Crystal record: Rb2Fe2Ge2O7 (Cm)

The starting structure is that of K2Mg2Si2O7 (P-31m), with Mg replaced by Fe, Si replaced by Ge, and K replaced by Rb.

VASP relaxed the atoms and the lattice in PBE+U, with PBE PAW potentials (O, Fe_pv, Ge_d, Rb_sv), a 520 eV cutoff, Gaussian smearing of 0.05 eV, U = 5.3 eV on Fe d and 5×5×3 k-points along the computed cell's own vectors. r2SCAN was run once at that geometry, with no U, from the same starting spins. The spins are collinear and spin–orbit coupling is left out, so no moment has an orbital part. An atom's moment is the part within a sphere round it, so the atoms' moments needn't add up to the cell's. In a test, such moments on V to Ni lay typically 0.2 to 0.4 μB from measured ordered moments. In a test, a search of spin orders like the one below ended with antiparallel spins for three in four known antiferromagnets, and with parallel ones for seven in eight ferromagnets.

Computing times, on virtual CPUs of a shared Intel Xeon server
Method | k-points | Work | Runs | Total CPU time
PBE+U (VASP) | 5×5×3 | 1 cell of 13 atoms, relaxed | 19 | 8.4 h
r2SCAN (VASP) | 5×5×3 | 1 cell of 13 atoms, fixed geometry | 1 | 40 min
A total includes any relaxation, mostly from another method's geometry, and further runs for band edges, spin states, other properties or references, whose cells and meshes can differ.

The PBE+U formation energy is against the pure elements, each relaxed by the same method but with no U on Fe. It includes the fitted corrections of Wang et al. (2021) that the Materials Project uses: −0.687 eV for each O and −2.256 eV for each Fe. In a test on known compounds, such values lay typically 0.05 eV per atom from measured enthalpies, and over 0.18 in one case of ten. It doesn't show whether the crystal is stable against other compounds.

The crystal is monoclinic, Cm (No. 8), with a = 5.437 Å, b = 9.338 Å, c = 7.002 Å, β = 91.3°. These and the sites are of the conventional cell, and the computed one has 13 atoms.

Element | Site | Position | Spin moment in PBE+U (μB) | Spin moment in r2SCAN (μB)
O | 2a | 0.0137, 0, 0.5019 | 0.01 | 0.01
O | 4b | 0.3402, 0.3411, 0.8217 | 0.03 | 0.07
O | 2a | 0.3253, 0, 0.8335 | 0.04 | 0.07
O | 4b | 0.1495, 0.1620, 0.1768 | 0.04 | 0.07
O | 2a | 0.6742, 0, 0.1815 | 0.04 | 0.07
Fe | 4b | 0.0025, 0.3304, 0.0019 | 3.76 | 3.68
Ge | 2a | 0.9949, 0, 0.2353 | 0.02 | 0.02
Ge | 2a | 0.0045, 0, 0.7686 | 0.02 | 0.02
Rb | 4b | 0.4978, 0.1670, 0.5018 | 0.00 | 0.00

Property | Method and value
Net spin moment of the 13-atom cell | PBE+U gives 8.00 μB, r2SCAN gives 8.03 μB
Formation energy | PBE+U gives −1.898 eV/atom
Volume | PBE+U gives 13.67 Å³ per atom

In PBE+U the state given has parallel spins, and a gap at the computed k-points. Its spins started with sizes of 5 μB on Fe. The crystal was first relaxed from a start with parallel spins, and two other patterns of signs were then tried at that geometry. The first state was taken further. The nearest other had antiparallel spins that cancel, and lay within 1 meV per atom of Fe of it, above or below. So small a difference leaves the true order open. While the symmetry was kept, the lowest of these states had partly filled d levels and no gap. So it was relaxed again with no symmetry, which lets the d orbitals fill otherwise. That lowered it by 135 meV per atom, and gave the structure and values here. The orders weren't compared again. Any distortions of under 0.02 Å were then averaged out. The crystal started in the space group P-31m and ended in Cm. That change may belong to this one state at 0 K, and need not be seen in a sample.